Relaxed structures: NaS

One point defect at a time was put into NaS: S vacancy (site 2 of 2); H interstitial. The perfect cell has 36 atoms. Its lattice was held, and the atoms relaxed.

NaS (P31m), relaxed in PBEsol (VASP):
{"group": "P31m", "cell": {"a": 7.601, "c": 5.277}, "sites": [["Na", "3c", 0, 0.3115, 0.9999], ["Na", "3c", 0, 0.6449, 0.4999], ["S", "1a", 0, 0, 0.2986], ["S", "1a", 0, 0, 0.7016], ["S", "2b", "1/3", "2/3", 0.2033], ["S", "2b", "1/3", "2/3", 0.797]]}

A neutral S vacancy (site 2 of 2) in NaS (P31m), 36-atom cell, relaxed in PBEsol (VASP):
{"group": "R3", "cell": {"a": 13.165, "c": 15.83}, "sites": [["Na", "9b", 0.0906, 0.2015, 0.8392], ["Na", "9b", 0.097, 0.2147, 0.4983], ["Na", "9b", 0.1013, 0.2272, 0.1718], ["Na", "9b", 0.2065, 0.7728, 0.9972], ["Na", "9b", 0.2075, 0.7679, 0.3343], ["Na", "9b", 0.2102, 0.7683, 0.6654], ["S", "3a", 0, 0, 0.2468], ["S", "3a", 0, 0, 0.3828], ["S", "3a", 0, 0, 0.5912], ["S", "3a", 0, 0, 0.7287], ["S", "3a", 0, 0, 0.9447], ["S", "9b", 0.0005, 0.6704, 0.0997], ["S", "9b", 0.0005, 0.3366, 0.404], ["S", "9b", 0.0007, 0.6682, 0.5673], ["S", "9b", 0.0008, 0.332, 0.602]]}

A neutral H interstitial in NaS (P31m), 36-atom cell, spin-polarized, relaxed in PBEsol (VASP):
{"group": "R3", "cell": {"a": 13.165, "c": 15.83}, "sites": [["H", "3a", 0, 0, 0.4989], ["Na", "9b", 0.0947, 0.8835, 0.4984], ["Na", "9b", 0.1027, 0.8741, 0.1626], ["Na", "9b", 0.103, 0.8752, 0.8333], ["Na", "9b", 0.2136, 0.4497, 0.3379], ["Na", "9b", 0.2137, 0.4491, 0.6642], ["Na", "9b", 0.2139, 0.4506, 0.9921], ["S", "3a", 0, 0, 0.0866], ["S", "3a", 0, 0, 0.2237], ["S", "3a", 0, 0, 0.3977], ["S", "3a", 0, 0, 0.5991], ["S", "3a", 0, 0, 0.7725], ["S", "3a", 0, 0, 0.9096], ["S", "9b", 0.0002, 0.6656, 0.065], ["S", "9b", 0.0003, 0.6675, 0.5977], ["S", "9b", 0.0005, 0.3315, 0.5652], ["S", "9b", 0.0017, 0.3344, 0.0975]]}
